Relaxed structures: Ta2O5

In Ta2O5, one Ta atom in 8 was replaced by Ge, Cd or Bi. All runs used one cell of 28 atoms, in which the atoms and the lattice relaxed.

Ta2O5 (C2/c), relaxed in r2SCAN+rVV10:
{"group": "C2/c", "cell": {"a": 12.787, "b": 4.844, "c": 5.511, "beta": 104.32}, "sites": [["O", "4e", 0, 0.0977, 0.25], ["O", "8f", 0.1089, 0.4426, 0.969], ["O", "8f", 0.2052, 0.0724, 0.6278], ["Ta", "8f", 0.1397, 0.2458, 0.2631]]}

Ge substituting for Ta in Ta2O5 (C2/c), 1 in 8, spin-polarized, relaxed in HSE06:
28
Lattice="6.3942 -2.4382 0.0545 -1.3181 4.8751 5.3624 -1.2958 -4.8186 5.317" pbc="T T T"
O 6.046 -2.964 1.291
Ta 1.422 -1.202 1.367
O 3.299 -2.088 2.025
O 0.799 -2.567 2.608
O 4.166 0.274 2.846
O 1.776 -0.256 3.38
Ta 3.825 -1.301 3.931
O -0.84 0.542 4.011
Ta 0.785 -3.611 4.124
Ge 0.818 1.3 4.289
O 2.666 -2.758 4.688
O 2.576 2.088 4.673
O 0.113 2.721 5.197
O 0.14 -2.159 5.256
O 3.642 -5.102 5.503
O 3.652 -0.29 5.477
O 1.148 -4.474 6.014
O 1.114 0.392 5.956
Ta 2.992 -3.56 6.588
Ta 2.949 1.194 6.569
O 4.748 -2.92 6.758
Ta 0.094 -1.292 6.889
O 2.003 -2.03 7.348
O -0.487 -2.692 7.975
O 2.964 0.292 8.169
O 0.488 -0.27 8.706
Ta 2.322 -1.179 9.303
O 4.1 -1.869 9.385

Ge substituting for Ta in Ta2O5 (C2/c), 1 in 8, spin-polarized, relaxed in PBEsol:
28
Lattice="6.3886 -2.4021 0.043 -1.3194 4.8216 5.339 -1.3307 -4.8168 5.332" pbc="T T T"
O 6.03 -2.878 1.307
Ta 1.418 -1.166 1.412
O 3.263 -2.055 2.025
O 0.752 -2.602 2.577
O 4.265 0.291 2.816
O 1.765 -0.257 3.356
Ta 3.748 -1.245 3.906
O -0.905 0.526 4
Ta 0.758 -3.608 4.121
Ge 0.822 1.188 4.224
O 2.619 -2.736 4.664
O 2.575 2.061 4.661
O 0.139 2.637 5.226
O 0.081 -2.177 5.253
O 3.639 -5.08 5.494
O 3.629 -0.267 5.487
O 1.142 -4.472 6.01
O 1.102 0.336 5.964
Ta 2.974 -3.562 6.562
Ta 2.951 1.204 6.577
O 4.721 -2.847 6.726
Ta 0.051 -1.275 6.876
O 1.947 -2.055 7.338
O -0.559 -2.685 7.968
O 2.947 0.251 8.154
O 0.478 -0.309 8.697
Ta 2.3 -1.248 9.274
O -2.314 0.465 9.322

Ge substituting for Ta in Ta2O5 (C2/c), 1 in 8, spin-polarized, relaxed in r2SCAN:
28
Lattice="6.3931 -2.4249 0.0396 -1.3287 4.8525 5.3504 -1.3146 -4.8099 5.3155" pbc="T T T"
O 6.038 -2.922 1.279
Ta 1.415 -1.189 1.357
O 3.285 -2.069 2.013
O 0.776 -2.577 2.576
O 4.182 0.292 2.849
O 1.768 -0.257 3.372
Ta 3.804 -1.29 3.923
O -0.857 0.52 4
Ta 0.766 -3.61 4.106
Ge 0.813 1.266 4.258
O 2.646 -2.753 4.668
O 2.564 2.068 4.652
O 0.104 -2.149 5.223
O 0.103 2.704 5.171
O 3.638 -5.099 5.511
O 3.647 -0.296 5.487
O 1.135 -4.458 6.005
O 1.098 0.38 5.951
Ta 2.979 -3.546 6.571
Ta 2.937 1.192 6.567
O 4.731 -2.879 6.734
Ta 0.071 -1.286 6.861
O 1.977 -2.024 7.326
O -0.522 -2.701 7.943
O 2.953 0.293 8.174
O 0.469 -0.286 8.695
Ta 2.298 -1.197 9.29
O 4.074 -1.903 9.355

Ge substituting for Ta in Ta2O5 (C2/c), 1 in 8, spin-polarized, relaxed in r2SCAN+rVV10:
28
Lattice="6.3746 -2.4121 0.0153 -1.3456 4.8256 5.3241 -1.3318 -4.7869 5.2925" pbc="T T T"
O 6.012 -2.883 1.247
Ta 1.402 -1.178 1.333
O 3.262 -2.051 1.99
O 0.754 -2.582 2.525
O 4.164 0.305 2.846
O 1.753 -0.267 3.348
Ta 3.779 -1.288 3.896
O -0.868 0.496 3.975
Ta 0.744 -3.596 4.067
Ge 0.795 1.256 4.217
O 2.615 -2.746 4.63
O 2.535 2.047 4.615
O 0.075 2.697 5.113
O 0.074 -2.126 5.162
O 3.615 -5.084 5.5
O 3.622 -0.309 5.473
O 1.072 0.379 5.919
O 1.111 -4.427 5.97
Ta 2.949 -3.527 6.536
Ta 2.905 1.181 6.534
O -1.68 -0.424 6.662
Ta 0.043 -1.278 6.807
O 1.941 -2.005 7.278
O -0.558 -2.703 7.874
O 2.922 0.303 8.152
O 0.439 -0.297 8.648
Ta 2.259 -1.199 9.244
O 4.025 -1.923 9.286

Cd substituting for Ta in Ta2O5 (C2/c), 1 in 8, spin-polarized, relaxed in HSE06:
28
Lattice="6.4656 -2.4503 0.0181 -1.339 4.9652 5.4445 -1.3737 -4.9269 5.4007" pbc="T T T"
Ta 1.483 -1.255 1.435
O -0.341 -0.597 1.499
O 3.32 -2.146 2.019
O 0.838 -2.774 2.65
O 4.4 0.247 2.846
O 1.875 -0.414 3.326
O 5.241 -2.147 4.034
Ta 3.479 -1.14 3.999
Cd 0.788 1.329 4.076
Ta 0.83 -3.725 4.204
O 2.548 -2.75 4.818
O 2.85 2.25 4.872
O 0.106 -2.12 5.345
O 0.048 2.894 5.313
O 3.633 -5.06 5.518
O 3.645 -0.235 5.565
O 1.143 -4.561 6.128
O 1.142 0.386 6.178
Ta 2.962 -3.662 6.729
Ta 3.017 1.329 6.706
O -1.688 -0.52 6.843
Ta 0.174 -0.976 6.95
O -0.606 -2.874 7.314
O 1.86 -2.136 7.54
O 2.905 0.246 8.223
O 0.374 -0.377 8.864
Ta 2.363 -1.181 9.472
O -2.318 0.652 9.599

Cd substituting for Ta in Ta2O5 (C2/c), 1 in 8, spin-polarized, relaxed in PBEsol:
28
Lattice="6.4453 -2.4498 0.011 -1.366 4.8972 5.387 -1.381 -4.9409 5.4229" pbc="T T T"
O -0.333 -0.508 1.424
Ta 1.452 -1.209 1.46
O 3.28 -2.139 2.013
O 0.768 -2.761 2.589
O 4.343 0.223 2.825
O 1.856 -0.473 3.312
O 5.276 -2.096 4.043
Ta 3.604 -1.285 3.987
Ta 0.756 -3.701 4.165
Cd 0.795 1.196 4.162
O 2.567 -2.824 4.76
O 2.734 2.182 4.809
O 0.093 -2.158 5.274
O 0.014 2.791 5.265
O 3.627 -5.139 5.547
O 3.591 -0.244 5.526
O 1.104 -4.589 6.098
O 1.129 0.35 6.216
Ta 2.896 -3.749 6.703
Ta 2.973 1.255 6.679
O 4.669 -2.971 6.812
Ta 0.037 -1.078 6.817
O 1.813 -2.172 7.478
O -0.382 -2.86 7.65
O 2.91 0.189 8.211
O 0.358 -0.403 8.795
Ta 2.253 -1.266 9.387
O -2.405 0.529 9.484

Cd substituting for Ta in Ta2O5 (C2/c), 1 in 8, spin-polarized, relaxed in r2SCAN:
28
Lattice="6.4607 -2.4377 -0.0017 -1.3701 4.8986 5.3923 -1.396 -4.9194 5.4048" pbc="T T T"
Ta 1.473 -1.225 1.402
O -0.312 -0.526 1.414
O 3.292 -2.104 1.976
O 0.799 -2.761 2.567
O 4.389 0.235 2.853
O 1.847 -0.449 3.292
O 5.244 -2.136 4.023
Ta 3.527 -1.209 3.994
Ta 0.753 -3.69 4.142
Cd 0.806 1.208 4.148
O 2.595 -2.792 4.753
O 2.788 2.186 4.799
O -0.028 2.801 5.206
O 0.131 -2.143 5.262
O 3.614 -5.105 5.536
O 3.592 -0.249 5.551
O 1.098 -4.557 6.097
O 1.122 0.378 6.179
Ta 2.934 -3.695 6.71
Ta 2.999 1.307 6.683
Ta 0.116 -1.091 6.809
O -1.728 -0.555 6.816
O 1.828 -2.159 7.462
O -0.747 -2.852 7.595
O 2.916 0.271 8.224
O 0.365 -0.403 8.789
Ta 2.253 -1.231 9.387
O -2.402 0.562 9.465

Cd substituting for Ta in Ta2O5 (C2/c), 1 in 8, spin-polarized, relaxed in r2SCAN+rVV10:
28
Lattice="6.4347 -2.4215 -0.0181 -1.3585 4.9182 5.3768 -1.4119 -4.9076 5.354" pbc="T T T"
Ta 1.461 -1.23 1.394
O -0.343 -0.518 1.506
O 3.281 -2.105 1.967
O 0.783 -2.763 2.555
O 4.406 0.26 2.844
O 1.863 -0.419 3.296
O 5.207 -2.194 3.955
Ta 3.483 -1.156 3.966
Cd 0.755 1.302 4.006
Ta 0.764 -3.694 4.132
O 2.523 -2.763 4.731
O 2.793 2.191 4.776
O 0.064 -2.118 5.237
O -0.019 2.895 5.18
O 3.589 -5.08 5.499
O 3.636 -0.264 5.551
O 1.09 -4.529 6.063
O 1.112 0.406 6.089
Ta 2.976 1.321 6.632
Ta 2.905 -3.653 6.655
O -1.737 -0.471 6.734
Ta 0.11 -0.981 6.801
O -0.692 -2.855 7.289
O 1.794 -2.126 7.423
O 2.857 0.257 8.159
O 0.321 -0.397 8.745
Ta 2.266 -1.211 9.347
O -2.384 0.567 9.465

Bi substituting for Ta in Ta2O5 (C2/c), 1 in 8, relaxed in HSE06:
28
Lattice="6.451 -2.446 0.0473 -1.336 4.891 5.3931 -1.3345 -4.889 5.3916" pbc="T T T"
O -0.31 -0.522 1.377
Ta 1.483 -1.195 1.454
O 3.313 -2.104 2.027
O 0.817 -2.714 2.579
O 4.322 0.245 2.835
O 1.829 -0.402 3.36
Ta 3.669 -1.245 3.988
Ta 0.805 -3.653 4.147
O 5.375 -2.007 4.093
Bi 0.813 1.178 4.235
O 2.643 -2.783 4.739
O 2.684 2.136 4.775
O 0.169 -2.156 5.278
O 0.058 2.789 5.259
O 3.647 -5.129 5.524
O 3.621 -0.227 5.524
O 1.148 -4.548 6.088
O 1.126 0.352 6.143
Ta 2.99 -3.65 6.686
Ta 3.041 1.261 6.695
O 4.769 -2.98 6.793
Ta 0.075 -1.285 6.902
O 1.979 -2.116 7.457
O -0.596 -2.76 7.868
O 2.98 0.269 8.228
O 0.463 -0.349 8.784
Ta 2.34 -1.203 9.364
O -2.328 0.582 9.444

Bi substituting for Ta in Ta2O5 (C2/c), 1 in 8, relaxed in PBEsol:
28
Lattice="6.4578 -2.4473 0.0354 -1.3485 4.8905 5.3835 -1.3442 -4.8875 5.3818" pbc="T T T"
Ta 1.482 -1.187 1.442
O -0.309 -0.499 1.381
O 3.31 -2.093 2.009
O 0.815 -2.721 2.553
O 4.334 0.242 2.834
O 1.833 -0.428 3.35
Ta 3.664 -1.249 3.977
Ta 0.804 -3.66 4.133
O 5.359 -2.057 4.078
Bi 0.797 1.173 4.215
O 2.636 -2.79 4.718
O 2.684 2.135 4.765
O 0.163 -2.147 5.247
O 0.02 2.807 5.221
O 3.649 -5.125 5.517
O 3.616 -0.222 5.517
O 1.147 -4.54 6.077
O 1.121 0.359 6.163
Ta 2.985 -3.64 6.668
Ta 3.032 1.274 6.684
O 4.764 -2.957 6.772
Ta 0.065 -1.275 6.882
O 1.964 -2.112 7.435
O -0.627 -2.776 7.807
O 2.973 0.27 8.22
O 0.45 -0.36 8.772
Ta 2.327 -1.211 9.342
O -2.346 0.568 9.432

Bi substituting for Ta in Ta2O5 (C2/c), 1 in 8, relaxed in r2SCAN:
28
Lattice="6.4577 -2.4451 0.0281 -1.3542 4.8874 5.3875 -1.351 -4.8848 5.3859" pbc="T T T"
Ta 1.477 -1.188 1.434
O -0.313 -0.498 1.378
O 3.309 -2.095 2.008
O 0.803 -2.724 2.544
O 4.332 0.252 2.844
O 1.826 -0.419 3.348
Ta 3.661 -1.247 3.984
Ta 0.795 -3.655 4.123
O 5.36 -2.043 4.072
Bi 0.795 1.175 4.212
O 2.631 -2.788 4.718
O 2.678 2.131 4.76
O 0.149 -2.141 5.239
O 0.021 2.805 5.218
O 3.646 -5.132 5.528
O 3.615 -0.236 5.53
O 1.136 -4.538 6.078
O 1.111 0.359 6.147
Ta 2.978 -3.642 6.679
Ta 3.025 1.267 6.69
O 4.755 -2.953 6.769
Ta 0.054 -1.279 6.874
O 1.957 -2.11 7.435
O -0.632 -2.773 7.814
O 2.968 0.278 8.232
O 0.439 -0.357 8.773
Ta 2.319 -1.206 9.353
O -2.357 0.562 9.437

Bi substituting for Ta in Ta2O5 (C2/c), 1 in 8, relaxed in r2SCAN+rVV10:
28
Lattice="6.4397 -2.4338 0.0009 -1.3733 4.8639 5.3598 -1.3693 -4.8611 5.3582" pbc="T T T"
Ta 1.462 -1.181 1.405
O -0.318 -0.47 1.37
O 3.287 -2.077 1.981
O 0.78 -2.723 2.493
O 4.319 0.263 2.841
O 1.808 -0.423 3.322
O 5.328 -2.06 4.023
Ta 3.637 -1.241 3.958
Ta 0.772 -3.641 4.082
Bi 0.769 1.17 4.166
O 2.603 -2.784 4.677
O 2.647 2.11 4.719
O 0.12 -2.117 5.174
O -0.013 2.804 5.152
O 3.623 -5.122 5.512
O 3.589 -0.249 5.514
O 1.112 -4.509 6.036
O 1.086 0.365 6.107
Ta 2.947 -3.622 6.636
O 4.715 -2.912 6.708
Ta 2.989 1.264 6.651
Ta 0.024 -1.268 6.817
O 1.918 -2.091 7.379
O -0.669 -2.773 7.735
O 2.933 0.289 8.202
O 0.404 -0.364 8.718
Ta 2.276 -1.205 9.299
O -2.39 0.533 9.389
